Relaxed structures: HfSiO4

A uniaxial stress strained HfSiO4 along [100]. Positive strain is tensile. The atoms and the rest of the lattice relaxed, so that the only stress is the imposed one.

HfSiO4 (I41/amd), +1.2% uniaxial strain along [100], relaxed in PBE:
{"group": "Imma", "cell": {"a": 6.642, "b": 6.725, "c": 5.993}, "sites": [["Hf", "4e", 0, 0.25, 0.1256], ["O", "8h", 0, 0.0666, 0.8066], ["O", "8i", 0.1839, 0.25, 0.4436], ["Si", "4e", 0, 0.25, 0.6263]]}

HfSiO4 (I41/amd), +2.4% uniaxial strain along [100], relaxed in PBE:
{"group": "Imma", "cell": {"a": 6.64, "b": 6.805, "c": 5.974}, "sites": [["Hf", "4e", 0, 0.25, 0.1259], ["O", "8h", 0, 0.0676, 0.8072], ["O", "8i", 0.1837, 0.25, 0.4433], ["Si", "4e", 0, 0.25, 0.6275]]}

HfSiO4 (I41/amd), +3.6% uniaxial strain along [100], relaxed in PBE:
{"group": "Imma", "cell": {"a": 6.638, "b": 6.885, "c": 5.956}, "sites": [["Hf", "4e", 0, 0.25, 0.1259], ["O", "8h", 0, 0.0687, 0.8077], ["O", "8i", 0.1834, 0.25, 0.443], ["Si", "4e", 0, 0.25, 0.6285]]}

HfSiO4 (I41/amd), +3.6% uniaxial strain along [100], other dimensions held, relaxed in PBE:
{"group": "Imma", "cell": {"a": 6.645, "b": 6.885, "c": 6.014}, "sites": [["Hf", "4e", 0, 0.25, 0.1259], ["O", "8h", 0, 0.0689, 0.8076], ["O", "8i", 0.1832, 0.25, 0.4431], ["Si", "4e", 0, 0.25, 0.6283]]}
